Relaxed structures: GaAl5P6

In GaAl5P6, one P atom in 12 (next to 4 Al) was replaced by S or Se. All runs used one cell of 24 atoms, in which the atoms and the lattice relaxed.

GaAl5P6 (C222), relaxed in PBE (VASP):
{"group": "C222", "cell": {"a": 5.509, "b": 16.501, "c": 5.509}, "sites": [["Al", "2c", 0, 0.5, 0.5], ["Al", "4g", 0, 0.3333, 0], ["Al", "4h", 0, 0.1667, 0.5], ["Ga", "2a", 0, 0, 0], ["P", "4k", 0.25, 0.25, 0.2502], ["P", "8l", 0.2494, 0.4164, 0.7494]]}

S substituting for P (next to 4 Al) in GaAl5P6 (C222), 1 in 12, relaxed in PBE (VASP):
24
Lattice="5.5101 0.0066 5.5241 -5.5101 -0.0066 5.5241 2.7453 -8.1757 0" pbc="T T T"
Ga 0 0 0.016
P 1.359 -6.802 1.394
P 1.387 -1.374 1.394
Al 2.787 -5.473 2.714
Al -0.041 -2.703 2.714
P -1.365 -6.824 4.134
P 4.117 -6.793 4.146
S 1.373 -4.088 4.146
P -1.372 -1.383 4.146
P 4.11 -1.352 4.134
Al 5.512 -5.446 5.517
Al -2.767 -2.729 5.517
Ga 0 0 5.521
Al -0.052 -5.49 5.567
Al 2.797 -2.686 5.567
P 1.374 -6.807 6.905
P -1.382 -4.066 6.906
P 4.127 -4.109 6.906
P 1.371 -1.368 6.905
Al -0.025 -8.16 8.276
Al 2.75 -5.459 8.296
Al -0.004 -2.717 8.296
Al 2.77 -0.015 8.276
P 1.373 -4.088 9.663

Se substituting for P (next to 4 Al) in GaAl5P6 (C222), 1 in 12, relaxed in PBE (VASP):
24
Lattice="5.526 0.0051 5.545 -5.526 -0.0051 5.545 2.7554 -8.2218 0" pbc="T T T"
P 1.364 -6.856 1.381
P 1.391 -1.366 1.381
Al 2.846 -5.565 2.678
Al -0.091 -2.657 2.678
Al -0.003 -8.222 2.768
Al 2.758 0 2.768
P -1.383 -6.854 4.147
P 4.138 -1.368 4.147
P 4.151 -6.852 4.164
Se 1.378 -4.111 4.159
P -1.396 -1.369 4.164
Al 5.533 -5.479 5.536
Al -2.777 -2.743 5.536
Ga 0 0 5.546
Al -0.091 -5.57 5.639
Al 2.846 -2.652 5.639
P 1.383 -6.86 6.949
P -1.385 -4.082 6.932
P 4.14 -4.139 6.932
P 1.373 -1.362 6.949
Al 2.753 -5.483 8.327
Al 0.002 -2.739 8.327
P 1.378 -4.111 9.701
Ga 0 0 11.085
